Relaxed structures: Sc2GaAlN4

The amount of Pb in Sc2GaAlN4 was varied, by putting it in place of one Sc atom (site 2 of 2) in cells of 40 and 16 atoms. In each cell the atoms and the lattice relaxed.

Pb substituting for Sc (site 2 of 2) in Sc2GaAlN4 (I-4), 10% Pb, spin-polarized, relaxed in PBEsol (VASP):
{"group": "I-4", "cell": {"a": 10.544, "c": 9.143}, "sites": [["Al", "2d", 0, 0.5, 0.75], ["Al", "8g", 0.1012, 0.797, 0.2457], ["Ga", "2a", 0, 0, 0], ["Ga", "8g", 0.0993, 0.3046, 0.5004], ["N", "8g", 0.0375, 0.1474, 0.127], ["N", "8g", 0.0474, 0.6619, 0.3714], ["N", "8g", 0.0493, 0.6378, 0.8735], ["N", "8g", 0.0663, 0.1684, 0.6419], ["N", "8g", 0.239, 0.7436, 0.1252], ["Pb", "2b", 0, 0, 0.5], ["Sc", "2c", 0, 0.5, 0.25], ["Sc", "8g", 0.1016, 0.7986, 0.7539], ["Sc", "8g", 0.1022, 0.2998, 0.9998]]}

Pb substituting for Sc (site 2 of 2) in Sc2GaAlN4 (I-4), 25% Pb, spin-polarized, relaxed in PBEsol (VASP):
16
Lattice="-2.3886 -2.3873 4.5758 2.3886 2.3873 4.5758 -4.7621 4.7595 0" pbc="T T T"
Ga 0 0 0.005
Sc -2.381 2.38 0.034
N -1.288 1.424 3.292
N -3.474 3.336 3.292
Pb 0 0 4.546
Ga -2.381 2.38 4.578
N -3.432 1.183 5.721
N -1.33 3.576 5.721
N -1.419 -1.256 5.856
N -3.343 6.015 5.856
Al -2.409 0.034 6.863
Sc -4.731 2.376 6.865
Sc -0.032 2.383 6.865
Al -2.354 4.725 6.863
N -1.235 1.058 8.002
N -3.527 3.702 8.002
